Relaxed structures: BaAg4As2

Films of BaAg4As2 with (001) faces were cut to different thicknesses. Each has the bulk's composition, and bare surfaces. Indices refer to the conventional cell of the ordered crystal (P42/mnm). The in-plane lattice was held at the bulk's, and all atoms relaxed.

BaAg4As2 (P42/mnm), relaxed in PBEsol:
{"group": "P4_2/mnm", "cell": {"a": 8.19, "c": 4.286}, "sites": [["Ag", "8i", 0.0865, 0.3431, 0.5], ["As", "4f", 0.2182, 0.7818, 0.5], ["Ba", "2a", 0, 0, 0]]}

The (001) surface of BaAg4As2 (P42/mnm), 4.3 Å film, relaxed in r2SCAN:
14
Lattice="8.3137 0 0 0 8.3137 0 0 0 15.143" pbc="T T F"
Ba 4.157 4.157 4.986
As 6.21 2.104 6.078
As 2.104 6.21 6.078
Ag 2.102 0.021 7.463
Ag 0.021 2.102 7.463
Ag 8.293 6.212 7.463
Ag 6.212 8.293 7.463
Ag 4.178 2.055 7.68
Ag 6.259 4.136 7.68
Ag 2.055 4.178 7.68
Ag 4.136 6.259 7.68
As 2.053 2.053 9.065
As 6.261 6.261 9.065
Ba 0 0 10.157

The (001) surface of BaAg4As2 (P42/mnm), 4.3 Å film, relaxed in PBEsol:
14
Lattice="8.1902 0 0 0 8.1902 0 0 0 15.143" pbc="T T F"
Ba 4.095 4.095 5.028
As 6.137 2.054 6.074
As 2.054 6.137 6.074
Ag 2.067 0.02 7.488
Ag 0.02 2.067 7.488
Ag 8.17 6.123 7.488
Ag 6.123 8.17 7.488
Ag 4.115 2.028 7.655
Ag 2.028 4.115 7.655
Ag 6.162 4.075 7.655
Ag 4.075 6.162 7.655
As 2.041 2.041 9.069
As 6.149 6.149 9.069
Ba 0 0 10.116

The (001) surface of BaAg4As2 (P42/mnm), 6.4 Å film, relaxed in r2SCAN:
21
Lattice="8.3137 0 0 0 8.3137 0 0 0 17.2861" pbc="T T F"
Ba 4.157 4.157 6.24
As 6.423 1.89 6.262
As 1.89 6.423 6.262
Ag 2.689 0.524 6.841
Ag 0.524 2.689 6.841
Ag 7.79 5.624 6.841
Ag 5.624 7.79 6.841
Ba 0 0 8.643
Ag 4.927 1.484 8.643
As 2.503 2.503 8.643
Ag 6.829 3.387 8.643
Ag 1.484 4.927 8.643
As 5.811 5.811 8.643
Ag 3.387 6.829 8.643
Ag 2.689 0.524 10.445
Ag 0.524 2.689 10.445
Ag 7.79 5.624 10.445
Ag 5.624 7.79 10.445
As 6.423 1.89 11.024
Ba 4.157 4.157 11.046
As 1.89 6.423 11.024

The (001) surface of BaAg4As2 (P42/mnm), 6.4 Å film, relaxed in PBEsol:
21
Lattice="8.1902 0 0 0 8.1902 0 0 0 17.2861" pbc="T T F"
As 6.336 1.855 6.312
Ba 4.095 4.095 6.292
As 1.855 6.336 6.312
Ag 2.681 0.544 6.842
Ag 0.544 2.681 6.842
Ag 7.646 5.509 6.842
Ag 5.509 7.646 6.842
Ba 0 0 8.643
Ag 4.851 1.445 8.643
As 2.467 2.467 8.643
Ag 6.745 3.339 8.643
Ag 1.445 4.851 8.643
As 5.723 5.723 8.643
Ag 3.339 6.745 8.643
Ag 2.681 0.544 10.444
Ag 0.544 2.681 10.444
Ag 7.646 5.509 10.444
Ag 5.509 7.646 10.444
As 6.336 1.855 10.974
Ba 4.095 4.095 10.994
As 1.855 6.336 10.974

The (001) surface of BaAg4As2 (P42/mnm), 8.6 Å film, relaxed in r2SCAN:
28
Lattice="8.3137 0 0 0 8.3137 0 0 0 19.4291" pbc="T T F"
Ba 4.157 4.157 6.21
As 6.398 1.915 6.379
As 1.915 6.398 6.379
Ag 2.641 0.528 6.752
Ag 0.528 2.641 6.752
Ag 7.786 5.672 6.752
Ag 5.672 7.786 6.752
As 2.465 2.465 8.488
As 5.849 5.849 8.488
Ba 0 0 8.662
Ag 4.93 1.366 8.702
Ag 6.948 3.384 8.702
Ag 1.366 4.93 8.702
Ag 3.384 6.948 8.702
Ag 2.791 0.773 10.727
Ag 0.773 2.791 10.727
Ag 7.54 5.523 10.727
Ag 5.523 7.54 10.727
Ba 4.157 4.157 10.767
As 6.622 1.692 10.941
As 1.692 6.622 10.941
Ag 4.685 1.516 12.677
Ag 6.798 3.629 12.677
Ag 1.516 4.685 12.677
Ag 3.629 6.798 12.677
As 2.241 2.241 13.05
As 6.072 6.072 13.05
Ba 0 0 13.219

The (001) surface of BaAg4As2 (P42/mnm), 8.6 Å film, relaxed in PBEsol:
28
Lattice="8.1902 0 0 0 8.1902 0 0 0 19.4291" pbc="T T F"
Ba 4.095 4.095 6.29
As 6.306 1.884 6.437
As 1.884 6.306 6.437
Ag 2.65 0.546 6.774
Ag 0.546 2.65 6.774
Ag 7.644 5.54 6.774
Ag 5.54 7.644 6.774
As 2.425 2.425 8.53
As 5.765 5.765 8.53
Ba 0 0 8.65
Ag 4.854 1.337 8.72
Ag 6.853 3.336 8.72
Ag 1.337 4.854 8.72
Ag 3.336 6.853 8.72
Ag 2.758 0.759 10.709
Ag 0.759 2.758 10.709
Ag 7.431 5.432 10.709
Ag 5.432 7.431 10.709
Ba 4.095 4.095 10.779
As 6.52 1.67 10.899
As 1.67 6.52 10.899
Ag 4.641 1.445 12.655
Ag 6.745 3.549 12.655
Ag 1.445 4.641 12.655
Ag 3.549 6.745 12.655
As 2.211 2.211 12.992
As 5.979 5.979 12.992
Ba 0 0 13.139

The (001) surface of BaAg4As2 (P42/mnm), 10.7 Å film, relaxed in r2SCAN:
35
Lattice="8.3137 0 0 0 8.3137 0 0 0 21.5721" pbc="T T F"
Ba 4.157 4.157 6.224
As 6.411 1.903 6.281
As 1.903 6.411 6.281
Ag 2.629 0.526 6.748
Ag 0.526 2.629 6.748
Ag 7.787 5.684 6.748
Ag 5.684 7.787 6.748
Ag 4.9 1.4 8.614
As 2.433 2.433 8.551
Ag 6.913 3.414 8.614
Ag 1.4 4.9 8.614
As 5.88 5.88 8.551
Ag 3.414 6.913 8.614
Ba 0 0 8.658
Ag 2.886 0.733 10.786
As 6.517 1.797 10.786
Ag 0.733 2.886 10.786
Ba 4.157 4.157 10.786
Ag 7.581 5.428 10.786
As 1.797 6.517 10.786
Ag 5.428 7.581 10.786
Ba 0 0 12.915
Ag 4.9 1.4 12.958
As 2.433 2.433 13.021
Ag 6.913 3.414 12.958
Ag 1.4 4.9 12.958
As 5.88 5.88 13.021
Ag 3.414 6.913 12.958
Ag 2.629 0.526 14.824
Ag 0.526 2.629 14.824
Ag 7.787 5.684 14.824
Ag 5.684 7.787 14.824
As 6.411 1.903 15.291
Ba 4.157 4.157 15.348
As 1.903 6.411 15.291

The (001) surface of BaAg4As2 (P42/mnm), 10.7 Å film, relaxed in PBEsol:
35
Lattice="8.1902 0 0 0 8.1902 0 0 0 21.5721" pbc="T T F"
Ba 4.095 4.095 6.318
As 6.321 1.869 6.363
As 1.869 6.321 6.363
Ag 2.627 0.544 6.796
Ag 0.544 2.627 6.796
Ag 7.647 5.564 6.796
Ag 5.564 7.647 6.796
As 2.402 2.402 8.603
As 5.789 5.789 8.603
Ba 0 0 8.673
Ag 4.829 1.365 8.662
Ag 6.825 3.361 8.662
Ag 1.365 4.829 8.662
Ag 3.361 6.825 8.662
Ag 2.836 0.729 10.786
As 6.432 1.758 10.786
Ag 0.729 2.836 10.786
Ba 4.095 4.095 10.786
Ag 7.461 5.354 10.786
As 1.758 6.432 10.786
Ag 5.354 7.461 10.786
Ba 0 0 12.899
Ag 4.829 1.365 12.91
Ag 6.825 3.361 12.91
Ag 1.365 4.829 12.91
Ag 3.361 6.825 12.91
As 2.402 2.402 12.97
As 5.789 5.789 12.97
Ag 2.627 0.544 14.776
Ag 0.544 2.627 14.776
Ag 7.647 5.564 14.776
Ag 5.564 7.647 14.776
As 6.321 1.869 15.209
As 1.869 6.321 15.209
Ba 4.095 4.095 15.254
